Relaxed structures: Ti7W5

Biaxial strain was applied to Ti7W5 in the (001) plane. Positive strain is tensile. The atoms and the rest of the lattice relaxed, so that the only stress is the imposed one.

Ti7W5 (Cmmm), -3% biaxial strain in the (001) plane, relaxed in r2SCAN (VASP):
{"group": "Cmmm", "cell": {"a": 6.243, "b": 18.559, "c": 3.299}, "sites": [["Ti", "2a", 0, 0, 0], ["Ti", "4i", 0, 0.1671, 0], ["Ti", "8q", 0.2312, 0.4173, 0.5], ["W", "2b", 0, 0.5, 0], ["W", "4f", 0.25, 0.25, 0.5], ["W", "4i", 0, 0.3292, 0]]}

Ti7W5 (Cmmm), -3% biaxial strain in the (001) plane, relaxed in PBEsol (VASP):
{"group": "Cmmm", "cell": {"a": 6.193, "b": 18.378, "c": 3.26}, "sites": [["Ti", "2a", 0, 0, 0], ["Ti", "4i", 0, 0.1669, 0], ["Ti", "8q", 0.2335, 0.4177, 0.5], ["W", "2b", 0, 0.5, 0], ["W", "4f", 0.25, 0.25, 0.5], ["W", "4i", 0, 0.3304, 0]]}

Ti7W5 (Cmmm), -1.5% biaxial strain in the (001) plane, relaxed in r2SCAN (VASP):
{"group": "Cmmm", "cell": {"a": 6.34, "b": 18.846, "c": 3.247}, "sites": [["Ti", "2a", 0, 0, 0], ["Ti", "4i", 0, 0.1675, 0], ["Ti", "8q", 0.2291, 0.4175, 0.5], ["W", "2b", 0, 0.5, 0], ["W", "4f", 0.25, 0.25, 0.5], ["W", "4i", 0, 0.3286, 0]]}

Ti7W5 (Cmmm), -1.5% biaxial strain in the (001) plane, relaxed in PBEsol (VASP):
{"group": "Cmmm", "cell": {"a": 6.289, "b": 18.662, "c": 3.208}, "sites": [["Ti", "2a", 0, 0, 0], ["Ti", "4i", 0, 0.1673, 0], ["Ti", "8q", 0.2317, 0.4178, 0.5], ["W", "2b", 0, 0.5, 0], ["W", "4f", 0.25, 0.25, 0.5], ["W", "4i", 0, 0.3298, 0]]}

Ti7W5 (Cmmm), +1.5% biaxial strain in the (001) plane, relaxed in r2SCAN (VASP):
{"group": "Cmmm", "cell": {"a": 6.533, "b": 19.42, "c": 3.152}, "sites": [["Ti", "2a", 0, 0, 0], ["Ti", "4i", 0, 0.1682, 0], ["Ti", "8q", 0.2257, 0.4177, 0.5], ["W", "2b", 0, 0.5, 0], ["W", "4f", 0.25, 0.25, 0.5], ["W", "4i", 0, 0.3275, 0]]}

Ti7W5 (Cmmm), +1.5% biaxial strain in the (001) plane, relaxed in PBEsol (VASP):
{"group": "Cmmm", "cell": {"a": 6.48, "b": 19.23, "c": 3.117}, "sites": [["Ti", "2a", 0, 0, 0], ["Ti", "4i", 0, 0.1684, 0], ["Ti", "8q", 0.2283, 0.418, 0.5], ["W", "2b", 0, 0.5, 0], ["W", "4f", 0.25, 0.25, 0.5], ["W", "4i", 0, 0.3289, 0]]}

Ti7W5 (Cmmm), +3% biaxial strain in the (001) plane, relaxed in r2SCAN (VASP):
{"group": "Cmmm", "cell": {"a": 6.63, "b": 19.707, "c": 3.108}, "sites": [["Ti", "2a", 0, 0, 0], ["Ti", "4i", 0, 0.1686, 0], ["Ti", "8q", 0.2244, 0.4174, 0.5], ["W", "2b", 0, 0.5, 0], ["W", "4f", 0.25, 0.25, 0.5], ["W", "4i", 0, 0.3271, 0]]}

Ti7W5 (Cmmm), +3% biaxial strain in the (001) plane, relaxed in PBEsol (VASP):
{"group": "Cmmm", "cell": {"a": 6.576, "b": 19.514, "c": 3.073}, "sites": [["Ti", "2a", 0, 0, 0], ["Ti", "4i", 0, 0.1689, 0], ["Ti", "8q", 0.2268, 0.4176, 0.5], ["W", "2b", 0, 0.5, 0], ["W", "4f", 0.25, 0.25, 0.5], ["W", "4i", 0, 0.3284, 0]]}

Ti7W5 (Cmmm), +3% biaxial strain in the (001) plane, other dimensions held, relaxed in r2SCAN (VASP):
{"group": "Cmmm", "cell": {"a": 6.63, "b": 19.707, "c": 3.201}, "sites": [["Ti", "2a", 0, 0, 0], ["Ti", "4i", 0, 0.1693, 0], ["Ti", "8q", 0.2222, 0.4175, 0.5], ["W", "2b", 0, 0.5, 0], ["W", "4f", 0.25, 0.25, 0.5], ["W", "4i", 0, 0.3265, 0]]}

Ti7W5 (Cmmm), +3% biaxial strain in the (001) plane, other dimensions held, relaxed in PBEsol (VASP):
{"group": "Cmmm", "cell": {"a": 6.576, "b": 19.514, "c": 3.162}, "sites": [["Ti", "2a", 0, 0, 0], ["Ti", "4i", 0, 0.1695, 0], ["Ti", "8q", 0.2247, 0.4177, 0.5], ["W", "2b", 0, 0.5, 0], ["W", "4f", 0.25, 0.25, 0.5], ["W", "4i", 0, 0.3279, 0]]}
